Relaxed structures: YAgO2

In YAgO2, one O atom in 16 was replaced by N or Cl. All runs used one cell of 32 atoms, in which the atoms and the lattice relaxed.

N substituting for O in YAgO2 (P63/mmc), 1 in 16, spin-polarized, relaxed in PBEsol (VASP):
{"group": "P3m1", "cell": {"a": 6.987, "c": 12.245}, "sites": [["Ag", "1a", 0, 0, 0.2508], ["Ag", "1c", "2/3", "1/3", 0.7495], ["Ag", "3d", 0.1679, 0.3357, 0.7498], ["Ag", "3d", 0.5015, 0.003, 0.2495], ["N", "1a", 0, 0, 0.0916], ["O", "1a", 0, 0, 0.4167], ["O", "1c", "2/3", "1/3", 0.5839], ["O", "1c", "2/3", "1/3", 0.9149], ["O", "3d", 0.167, 0.334, 0.5837], ["O", "3d", 0.167, 0.3341, 0.9156], ["O", "3d", 0.5004, 0.0008, 0.4158], ["O", "3d", 0.5005, 0.001, 0.0833], ["Y", "1b", "1/3", "2/3", 0.0017], ["Y", "1b", "1/3", "2/3", 0.4986], ["Y", "3d", 0.3335, 0.1668, 0.5001], ["Y", "3d", 0.3335, 0.1668, 0.9995]]}

Cl substituting for O in YAgO2 (P63/mmc), 1 in 16, spin-polarized, relaxed in PBEsol (VASP):
32
Lattice="7.0491 0.0177 -0.1548 -3.5093 6.0777 0.0001 -0.276 -0.1591 12.259" pbc="T T T"
Y 0.139 0.018 0.012
Y -1.68 3.168 0.013
Y 3.67 0.105 0.065
O 3.567 2.241 0.771
O 1.96 5.026 0.771
O -1.61 5.16 1.041
Cl 0.476 2.312 1.568
Ag 3.362 2.222 2.905
Ag 1.839 4.86 2.905
Ag 5.898 1.394 3.134
Ag -1.965 4.955 3.057
O 3.229 1.931 4.992
O 1.521 4.89 4.992
O -2.025 4.922 5.088
O -0.234 1.904 5.197
Y 5.056 2.922 5.977
Y -0.218 5.965 5.989
Y 3.292 5.976 5.977
Y 1.514 2.913 6.085
O 3.324 3.958 7.014
O 1.572 0.864 7.121
O 5.038 0.896 7.066
O -0.232 3.988 7.122
Ag 3.515 4.068 8.993
Ag 1.552 0.776 9.142
Ag 5.138 0.953 9.118
Ag -0.317 4.013 9.143
O 3.499 4.058 11.016
O 1.569 0.859 11.188
O 5.187 0.981 11.203
O -0.237 3.986 11.188
Y 1.709 3.025 11.747
